Relaxed structures: InAl3O6

The Al and In atoms of InAl3O6 were arranged in different patterns on the sites that they share. All patterns used one cell of 20 atoms with 8 of these sites, and the atoms and the lattice relaxed.

InAl3O6 (R3), R3 order with 50% unlike pairs, relaxed in PBE (VASP):
{"group": "R3", "cell": {"a": 5.005, "c": 13.461}, "sites": [["Al", "3a", 0, 0, 0.1494], ["Al", "3a", 0, 0, 0.3554], ["Al", "3a", 0, 0, 0.8471], ["In", "3a", 0, 0, 0.6329], ["O", "9b", 0.0202, 0.6777, 0.4228], ["O", "9b", 0.072, 0.3572, 0.9155]]}

InAl3O6 (R-3), R-3 order with 12% unlike pairs, relaxed in PBE (VASP):
{"group": "R-3", "cell": {"a": 4.984, "c": 27.378}, "sites": [["Al", "6c", 0, 0, 0.0719], ["Al", "6c", 0, 0, 0.3233], ["Al", "6c", 0, 0, 0.42], ["In", "6c", 0, 0, 0.183], ["O", "18f", 0.0031, 0.3086, 0.373], ["O", "18f", 0.0179, 0.6281, 0.7853]]}
